Relaxed structures: Ge6Si5C

One point defect at a time was put into Ge6Si5C: Si vacancy (site 5 of 5); Ge-on-Si antisite (site 5 of 5); Ge vacancy (site 2 of 6). The perfect cell has 36 atoms. Its lattice was held, and the atoms relaxed.

A neutral Si vacancy (site 5 of 5) in Ge6Si5C (P3m1), 36-atom cell, relaxed in PBEsol (VASP):
{"group": "P31m", "cell": {"a": 6.586, "c": 18.914}, "sites": [["C", "3c", 0, 0.3351, 0.4764], ["Ge", "1a", 0, 0, 0.1982], ["Ge", "1a", 0, 0, 0.5065], ["Ge", "1a", 0, 0, 0.6374], ["Ge", "1a", 0, 0, 0.8783], ["Ge", "2b", "1/3", "2/3", 0.1909], ["Ge", "2b", "1/3", "2/3", 0.5083], ["Ge", "2b", "1/3", "2/3", 0.6409], ["Ge", "2b", "1/3", "2/3", 0.8545], ["Ge", "3c", 0, 0.3255, 0.1393], ["Ge", "3c", 0, 0.336, 0.3694], ["Si", "1a", 0, 0, 0.3235], ["Si", "2b", "1/3", "2/3", 0.3189], ["Si", "2b", "1/3", "2/3", 0.9819], ["Si", "3c", 0, 0.2775, 0.0115], ["Si", "3c", 0, 0.3181, 0.8123], ["Si", "3c", 0, 0.3294, 0.6866]]}

A neutral Ge-on-Si antisite (site 5 of 5) in Ge6Si5C (P3m1), 36-atom cell, relaxed in PBEsol (VASP):
{"group": "P31m", "cell": {"a": 6.586, "c": 18.914}, "sites": [["C", "3c", 0, 0.3329, 0.4769], ["Ge", "1a", 0, 0, 0.1973], ["Ge", "1a", 0, 0, 0.5066], ["Ge", "1a", 0, 0, 0.6371], ["Ge", "1a", 0, 0, 0.8495], ["Ge", "1a", 0, 0, 0.9787], ["Ge", "2b", "1/3", "2/3", 0.1983], ["Ge", "2b", "1/3", "2/3", 0.5063], ["Ge", "2b", "1/3", "2/3", 0.6365], ["Ge", "2b", "1/3", "2/3", 0.8519], ["Ge", "3c", 0, 0.333, 0.3706], ["Ge", "3c", 0, 0.3343, 0.1483], ["Si", "1a", 0, 0, 0.3234], ["Si", "2b", "1/3", "2/3", 0.324], ["Si", "2b", "1/3", "2/3", 0.979], ["Si", "3c", 0, 0.334, 0.6815], ["Si", "3c", 0, 0.3346, 0.8059], ["Si", "3c", 0, 0.338, 0.0219]]}

A neutral Ge vacancy (site 2 of 6) in Ge6Si5C (P3m1), 36-atom cell, relaxed in PBEsol (VASP):
{"group": "P31m", "cell": {"a": 6.586, "c": 18.914}, "sites": [["C", "1a", 0, 0, 0.4771], ["C", "2b", "1/3", "2/3", 0.4725], ["Ge", "1a", 0, 0, 0.3714], ["Ge", "2b", "1/3", "2/3", 0.1523], ["Ge", "2b", "1/3", "2/3", 0.3648], ["Ge", "3c", 0, 0.6648, 0.6369], ["Ge", "3c", 0, 0.6658, 0.505], ["Ge", "3c", 0, 0.6693, 0.856], ["Ge", "3c", 0, 0.738, 0.1886], ["Si", "1a", 0, 0, 0.0356], ["Si", "1a", 0, 0, 0.6821], ["Si", "1a", 0, 0, 0.8072], ["Si", "2b", "1/3", "2/3", 0.0242], ["Si", "2b", "1/3", "2/3", 0.6842], ["Si", "2b", "1/3", "2/3", 0.8096], ["Si", "3c", 0, 0.6737, 0.3165], ["Si", "3c", 0, 0.6746, 0.9847]]}
